Relaxed structures: CsKMoF6

A uniaxial stress strained CsKMoF6 along [111]. Positive strain is tensile. The atoms and the rest of the lattice relaxed, so that the only stress is the imposed one.

CsKMoF6 (F-43m), +0.8% uniaxial strain along [111], spin-polarized, relaxed in LDA (VASP):
{"group": "R3m", "cell": {"a": 5.967, "c": 14.774}, "sites": [["Cs", "3a", 0, 0, 0.7511], ["F", "9b", 0.0261, 0.5131, 0.7424], ["F", "9b", 0.1798, 0.3596, 0.5905], ["K", "3a", 0, 0, 0.2503], ["Mo", "3a", 0, 0, 0.9998]]}

CsKMoF6 (F-43m), +1.6% uniaxial strain along [111], spin-polarized, relaxed in LDA (VASP):
{"group": "R3m", "cell": {"a": 5.951, "c": 14.891}, "sites": [["Cs", "3a", 0, 0, 0.7521], ["F", "9b", 0.0254, 0.5127, 0.7417], ["F", "9b", 0.1795, 0.3589, 0.5909], ["K", "3a", 0, 0, 0.2504], ["Mo", "3a", 0, 0, 0.9997]]}

CsKMoF6 (F-43m), +2.4% uniaxial strain along [111], spin-polarized, relaxed in LDA (VASP):
{"group": "R3m", "cell": {"a": 5.937, "c": 15.008}, "sites": [["Cs", "3a", 0, 0, 0.7533], ["F", "9b", 0.0237, 0.5119, 0.7403], ["F", "9b", 0.1791, 0.3581, 0.5911], ["K", "3a", 0, 0, 0.2532], ["Mo", "3a", 0, 0, 0.9993]]}

CsKMoF6 (F-43m), +2.4% uniaxial strain along [111], other dimensions held, spin-polarized, relaxed in LDA (VASP):
{"group": "R3m", "cell": {"a": 5.984, "c": 15.008}, "sites": [["Cs", "3a", 0, 0, 0.2477], ["F", "9b", 0.0274, 0.5137, 0.7419], ["F", "9b", 0.1803, 0.3607, 0.5919], ["K", "3a", 0, 0, 0.7506], ["Mo", "3a", 0, 0, 0.0002]]}
